Relaxed structures: CdHgZnS3

In CdHgZnS3, every Cd atom was replaced by Mg or Pb. Each began in the structure of CdHgZnS3, and the atoms and the lattice relaxed within its symmetry.

MgHgZnS3 (P3m1), held on the lattice of CdHgZnS3, relaxed in PBEsol (VASP):
{"group": "P3m1", "cell": {"a": 4.009, "c": 9.95}, "sites": [["Hg", "1b", "1/3", "2/3", 0.3226], ["Mg", "1c", "2/3", "1/3", 0.6763], ["S", "1a", 0, 0, 0.7603], ["S", "1b", "1/3", "2/3", 0.0669], ["S", "1c", "2/3", "1/3", 0.4281], ["Zn", "1a", 0, 0, 0.9959]]}
